Relaxed structures: ZnGa2SiAs4

In ZnGa2SiAs4, one Ga atom in 10 was replaced by Ge, Cd or In. All runs used one cell of 40 atoms, in which the atoms and the lattice relaxed.

ZnGa2SiAs4 (I-42m), relaxed in r2SCAN:
{"group": "I-42m", "cell": {"a": 5.637, "c": 11.126}, "sites": [["As", "8i", 0.2435, 0.2435, 0.3781], ["Ga", "4d", 0, 0.5, 0.25], ["Si", "2b", 0, 0, 0.5], ["Zn", "2a", 0, 0, 0]]}

ZnGa2SiAs4 (I-42m), relaxed in r2SCAN+rVV10:
{"group": "I-42m", "cell": {"a": 5.617, "c": 11.088}, "sites": [["As", "8i", 0.2437, 0.2437, 0.3781], ["Ga", "4d", 0, 0.5, 0.25], ["Si", "2b", 0, 0, 0.5], ["Zn", "2a", 0, 0, 0]]}

Ge substituting for Ga in ZnGa2SiAs4 (I-42m), 1 in 10, relaxed in r2SCAN:
{"group": "I-4", "cell": {"a": 12.64, "c": 11.163}, "sites": [["As", "8g", 0.0468, 0.1544, 0.3695], ["As", "8g", 0.0494, 0.6459, 0.6286], ["As", "8g", 0.0513, 0.6534, 0.1278], ["As", "8g", 0.0542, 0.1485, 0.8722], ["As", "8g", 0.2458, 0.7511, 0.3719], ["Ga", "2a", 0, 0, 0], ["Ga", "8g", 0.0998, 0.301, 0.5017], ["Ga", "8g", 0.0999, 0.2999, 0.0001], ["Ge", "2b", 0, 0, 0.5], ["Si", "2d", 0, 0.5, 0.75], ["Si", "8g", 0.1007, 0.7992, 0.2488], ["Zn", "2c", 0, 0.5, 0.25], ["Zn", "8g", 0.0993, 0.7992, 0.7511]]}

Ge substituting for Ga in ZnGa2SiAs4 (I-42m), 1 in 10, relaxed in PBEsol:
{"group": "I-4", "cell": {"a": 12.609, "c": 11.15}, "sites": [["As", "8g", 0.0474, 0.1536, 0.3698], ["As", "8g", 0.0494, 0.6463, 0.6285], ["As", "8g", 0.0513, 0.6529, 0.1285], ["As", "8g", 0.0535, 0.1488, 0.8721], ["As", "8g", 0.2467, 0.7503, 0.3714], ["Ga", "2a", 0, 0, 0], ["Ga", "8g", 0.0995, 0.3001, 0.0002], ["Ga", "8g", 0.1003, 0.301, 0.5019], ["Ge", "2b", 0, 0, 0.5], ["Si", "2d", 0, 0.5, 0.75], ["Si", "8g", 0.1011, 0.7996, 0.249], ["Zn", "2c", 0, 0.5, 0.25], ["Zn", "8g", 0.099, 0.7991, 0.7506]]}

Cd substituting for Ga in ZnGa2SiAs4 (I-42m), 1 in 10, relaxed in r2SCAN:
{"group": "I-4", "cell": {"a": 12.649, "c": 11.158}, "sites": [["As", "8g", 0.0486, 0.1583, 0.3644], ["As", "8g", 0.0499, 0.6525, 0.1251], ["As", "8g", 0.05, 0.6469, 0.6298], ["As", "8g", 0.0547, 0.1481, 0.8719], ["As", "8g", 0.2445, 0.7539, 0.3738], ["Cd", "2b", 0, 0, 0.5], ["Ga", "2a", 0, 0, 0], ["Ga", "8g", 0.0975, 0.3006, 0.4991], ["Ga", "8g", 0.1016, 0.2992, 0.9993], ["Si", "2d", 0, 0.5, 0.75], ["Si", "8g", 0.0986, 0.7975, 0.2479], ["Zn", "2c", 0, 0.5, 0.25], ["Zn", "8g", 0.1017, 0.7995, 0.7539]]}

Cd substituting for Ga in ZnGa2SiAs4 (I-42m), 1 in 10, relaxed in PBEsol:
{"group": "I-4", "cell": {"a": 12.613, "c": 11.141}, "sites": [["As", "8g", 0.0491, 0.1573, 0.3646], ["As", "8g", 0.0498, 0.6518, 0.1253], ["As", "8g", 0.0503, 0.6476, 0.63], ["As", "8g", 0.0539, 0.1484, 0.8717], ["As", "8g", 0.245, 0.7539, 0.3736], ["Cd", "2b", 0, 0, 0.5], ["Ga", "2a", 0, 0, 0], ["Ga", "8g", 0.0973, 0.3004, 0.499], ["Ga", "8g", 0.1016, 0.2992, 0.9994], ["Si", "2d", 0, 0.5, 0.75], ["Si", "8g", 0.0986, 0.7977, 0.2479], ["Zn", "2c", 0, 0.5, 0.25], ["Zn", "8g", 0.1018, 0.7994, 0.7541]]}

In substituting for Ga in ZnGa2SiAs4 (I-42m), 1 in 10, relaxed in r2SCAN:
{"group": "I-4", "cell": {"a": 12.654, "c": 11.169}, "sites": [["As", "8g", 0.0489, 0.1593, 0.364], ["As", "8g", 0.0497, 0.6462, 0.6293], ["As", "8g", 0.0501, 0.6531, 0.1261], ["As", "8g", 0.0545, 0.1483, 0.8721], ["As", "8g", 0.2448, 0.7533, 0.3735], ["Ga", "2a", 0, 0, 0], ["Ga", "8g", 0.0985, 0.3019, 0.5002], ["Ga", "8g", 0.1012, 0.2995, 0.9996], ["In", "2b", 0, 0, 0.5], ["Si", "2d", 0, 0.5, 0.75], ["Si", "8g", 0.1001, 0.7981, 0.2476], ["Zn", "2c", 0, 0.5, 0.25], ["Zn", "8g", 0.1009, 0.7981, 0.7538]]}

In substituting for Ga in ZnGa2SiAs4 (I-42m), 1 in 10, relaxed in PBEsol:
{"group": "I-4", "cell": {"a": 12.623, "c": 11.153}, "sites": [["As", "8g", 0.0497, 0.1589, 0.3638], ["As", "8g", 0.0499, 0.6525, 0.1264], ["As", "8g", 0.05, 0.6468, 0.6295], ["As", "8g", 0.0539, 0.1485, 0.872], ["As", "8g", 0.2454, 0.7532, 0.3734], ["Ga", "2a", 0, 0, 0], ["Ga", "8g", 0.0983, 0.3019, 0.5003], ["Ga", "8g", 0.1012, 0.2994, 0.9997], ["In", "2b", 0, 0, 0.5], ["Si", "2d", 0, 0.5, 0.75], ["Si", "8g", 0.1001, 0.7982, 0.2476], ["Zn", "2c", 0, 0.5, 0.25], ["Zn", "8g", 0.1008, 0.7979, 0.754]]}

In substituting for Ga in ZnGa2SiAs4 (I-42m), 1 in 10, relaxed in r2SCAN+rVV10:
{"group": "I-4", "cell": {"a": 12.609, "c": 11.13}, "sites": [["As", "8g", 0.0492, 0.1592, 0.3639], ["As", "8g", 0.0498, 0.6464, 0.6293], ["As", "8g", 0.05, 0.6529, 0.126], ["As", "8g", 0.0544, 0.1483, 0.8722], ["As", "8g", 0.2449, 0.7533, 0.3736], ["Ga", "2a", 0, 0, 0], ["Ga", "8g", 0.0983, 0.3019, 0.5003], ["Ga", "8g", 0.1012, 0.2994, 0.9996], ["In", "2b", 0, 0, 0.5], ["Si", "2d", 0, 0.5, 0.75], ["Si", "8g", 0.1001, 0.7981, 0.2476], ["Zn", "2c", 0, 0.5, 0.25], ["Zn", "8g", 0.1009, 0.798, 0.754]]}
